Relaxed structures: Ga3Al2As5

The amount of Sn in Ga3Al2As5 was varied, by putting it in place of one As atom (site 2 of 5) in cells of 30 and 10 atoms. In each cell the atoms and the lattice relaxed.

Sn substituting for As (site 2 of 5) in Ga3Al2As5 (R3m), 6.67% Sn, relaxed in PBE (VASP):
30
Lattice="-6.1264 3.5392 -0.0124 -0.0019 7.0752 0.0124 -2.0924 -1.208 -16.6493" pbc="T T T"
Ga -8.194 2.322 -16.626
Ga -4.13 2.356 -16.613
Ga -6.181 5.866 -16.623
As -2.099 1.147 -15.8
As -4.132 4.707 -15.783
As -6.161 8.221 -15.783
Al -2.085 1.155 -13.32
Al -4.127 4.698 -13.301
Al -6.165 8.23 -13.301
As -6.177 3.518 -12.519
As -2.086 3.505 -12.506
As -4.124 7.054 -12.49
Al -6.177 3.519 -10.028
Al -2.086 3.504 -10.015
Al -4.117 7.058 -9.998
As -4.149 2.348 -9.221
As -2.085 5.846 -9.209
As -6.159 5.879 -9.212
Ga -4.17 2.391 -6.721
Ga -2.059 5.806 -6.709
Ga -6.055 5.939 -6.708
Sn -2.07 1.164 -5.821
As -4.108 4.702 -5.838
As -6.153 8.244 -5.838
Ga -4.086 4.716 -3.32
Ga -6.13 8.256 -3.32
Ga -2.026 1.189 -3.216
As -6.114 3.528 -2.458
As -4.096 7.07 -2.463
As -2.046 3.554 -2.445

Sn substituting for As (site 2 of 5) in Ga3Al2As5 (R3m), 20% Sn, relaxed in PBE (VASP):
10
Lattice="2.0373 3.5288 0 -2.0373 3.5288 0 0 -2.3525 17.2398" pbc="T T T"
Ga 0 0 0.118
As 0 2.353 0.95
Al 0 2.353 3.426
As 0 4.705 4.246
Al 0 4.705 6.729
As 0 0 7.552
Ga 0 0 10.018
Sn 0 2.353 11.336
Ga 0 2.353 14.024
As 0 4.705 14.872
